Relaxed structures: Ti3CN2

Biaxial strain was applied to Ti3CN2 in the (001) plane. Positive strain is tensile. Indices refer to the conventional cell of the ordered crystal (P21/m). On the cubic axes of the simpler crystal in which C and N aren't told apart, (001) is of the type {111}. The atoms and the rest of the lattice relaxed, so that the only stress is the imposed one.

Ti3CN2 (P21/m), -1% biaxial strain in the (001) plane, relaxed in PBE (Quantum ESPRESSO):
{"group": "P2_1/m", "cell": {"a": 5.189, "b": 2.991, "c": 7.446, "beta": 90.01}, "sites": [["C", "2e", 0.4164, 0.25, 0.8323], ["N", "2e", 0.0822, 0.25, 0.1693], ["N", "2e", 0.2484, 0.75, 0.5012], ["Ti", "2e", 0.0865, 0.25, 0.6678], ["Ti", "2e", 0.2516, 0.75, 0.9992], ["Ti", "2e", 0.4173, 0.25, 0.3318]]}

Ti3CN2 (P21/m), -2% biaxial strain in the (001) plane, relaxed in PBE (Quantum ESPRESSO):
{"group": "P2_1/m", "cell": {"a": 5.137, "b": 2.961, "c": 7.49, "beta": 90.02}, "sites": [["C", "2e", 0.4164, 0.25, 0.8324], ["N", "2e", 0.0824, 0.25, 0.1692], ["N", "2e", 0.2486, 0.75, 0.5013], ["Ti", "2e", 0.0861, 0.25, 0.6677], ["Ti", "2e", 0.2513, 0.75, 0.9992], ["Ti", "2e", 0.4171, 0.25, 0.3319]]}

Ti3CN2 (P21/m), -3% biaxial strain in the (001) plane, relaxed in PBE (Quantum ESPRESSO):
{"group": "P2_1/m", "cell": {"a": 5.084, "b": 2.93, "c": 7.534, "beta": 90.04}, "sites": [["C", "2e", 0.4164, 0.25, 0.8325], ["N", "2e", 0.0825, 0.25, 0.1691], ["N", "2e", 0.2487, 0.75, 0.5014], ["Ti", "2e", 0.0857, 0.25, 0.6676], ["Ti", "2e", 0.251, 0.75, 0.9992], ["Ti", "2e", 0.417, 0.25, 0.332]]}

Ti3CN2 (P21/m), -3% biaxial strain in the (001) plane, relaxed in LDA (CP2K):
{"group": "P2_1/m", "cell": {"a": 4.994, "b": 2.88, "c": 7.411, "beta": 90.04}, "sites": [["C", "2e", 0.4164, 0.25, 0.8326], ["N", "2e", 0.0827, 0.25, 0.1689], ["N", "2e", 0.2489, 0.75, 0.5013], ["Ti", "2e", 0.0849, 0.25, 0.6673], ["Ti", "2e", 0.2501, 0.75, 0.9996], ["Ti", "2e", 0.4166, 0.25, 0.3326]]}

Ti3CN2 (P21/m), -3% biaxial strain in the (001) plane, other dimensions held, relaxed in PBE (Quantum ESPRESSO):
{"group": "P2_1/m", "cell": {"a": 5.084, "b": 2.93, "c": 7.402, "beta": 90.0}, "sites": [["C", "2e", 0.4164, 0.75, 0.1675], ["N", "2e", 0.0825, 0.75, 0.831], ["N", "2e", 0.2486, 0.25, 0.4988], ["Ti", "2e", 0.0857, 0.75, 0.3324], ["Ti", "2e", 0.2509, 0.25, 0.0006], ["Ti", "2e", 0.4171, 0.75, 0.6678]]}
